Crystal record: Ta4Co3 (P6/mmm)

The starting structure is a calculated one from the Alexandria database (agm003257881).

Structure relaxed by r2SCAN in our DFT code. Relaxed separately: PBEsol (our DFT code).

Computing times, on virtual CPUs of a shared AMD EPYC server
Method | k-points | One run
r2SCAN (our DFT code) | 9×9×7 | 37 s on 1 CPU
PBEsol (our DFT code) | 9×9×7 | 25 s on 1 CPU
TPSS (VASP) | 9×9×7 | not given
MS-PBEl (VASP) | 9×9×7 | not given
HSE06 (our DFT code) | 7×7×6 | 43 s on 4 CPUs
HSE12s+SOC (our DFT code) | 7×7×6 | 2 min on 16 CPUs
One run is the wall time to compute the 7-atom cell from scratch, at fixed geometry with those k-points, plus any analysis of its bands, orbitals and charges, which differs between methods.

The properties listed below are for a state with no moment on Co. The resistivity is only the part that phonons cause in a perfect, ordered crystal, by the Boltzmann equation with harmonic phonons and no thermal expansion. In tests, half of 74 compounds measured 1.1 to 2 times r2SCAN's value, or 1.2 to 2.1 times PBEsol's, in part from their defects. A quarter measured more, carbides often several times as much, and a few about a third less than was computed. Spin-orbit coupling is left out, and can matter with Ta: in tests with Ta, W, Re, Ir and Pt, leaving it out put the resistivity 4 to 36% low. The mean over directions is the inverse of the mean conductivity, and is near a polycrystal's value.

Hexagonal, P6/mmm (No. 191), with a = 4.865 Å, c = 4.906 Å
Co 3g (0, 1/2, 1/2)
Ta 2c (1/3, 2/3, 0), 2e (0, 0, 0.252)

Formation energy (eV/atom): r2SCAN gives −0.094, PBEsol gives −0.214
Volume per atom (Å³): r2SCAN gives 14.36, PBEsol gives 14.16
Resistivity from phonons at 300 K (mean over directions), in μΩ cm: r2SCAN gives 35.9, PBEsol gives 32.4
Bulk modulus (GPa): PBEsol gives 246

It has no band gap in r2SCAN, and the states at the Fermi level are mainly Co d and Ta d. It has none in HSE06 or HSE12s+SOC either. The force field EAM disagrees on the bulk modulus, giving 154 GPa.

At 0 K, r2SCAN finds no imaginary vibration in a supercell of 189 atoms.